Relaxed structures: BC2N

In BC2N, every B atom was replaced by Al or Ga. Each began in the structure of BC2N, and the atoms and the lattice relaxed within its symmetry.

GaC2N (Pmm2), unstable to distortion according to a learned potential, relaxed in PBEsol (VASP):
{"group": "Pmm2", "cell": {"a": 2.705, "b": 2.813, "c": 4.367}, "sites": [["C", "1a", 0, 0, 0.1865], ["C", "1c", 0.5, 0, 0.3611], ["Ga", "1b", 0, 0.5, 0.8793], ["N", "1d", 0.5, 0.5, 0.5721]]}
